Relaxed structures: SbVTe4

In SbVTe4, every Te atom was replaced by S or Se. Each began in the structure of SbVTe4, and the atoms and the lattice relaxed within its symmetry.

SbVSe4 (P-6m2), spin-polarized, relaxed in PBE+D3(BJ) (VASP):
{"group": "P-6m2", "cell": {"a": 3.469, "c": 12.835}, "sites": [["Sb", "1c", "1/3", "2/3", 0], ["Se", "2h", "1/3", "2/3", 0.3792], ["Se", "2i", "2/3", "1/3", 0.1495], ["V", "1f", "2/3", "1/3", 0.5]]}
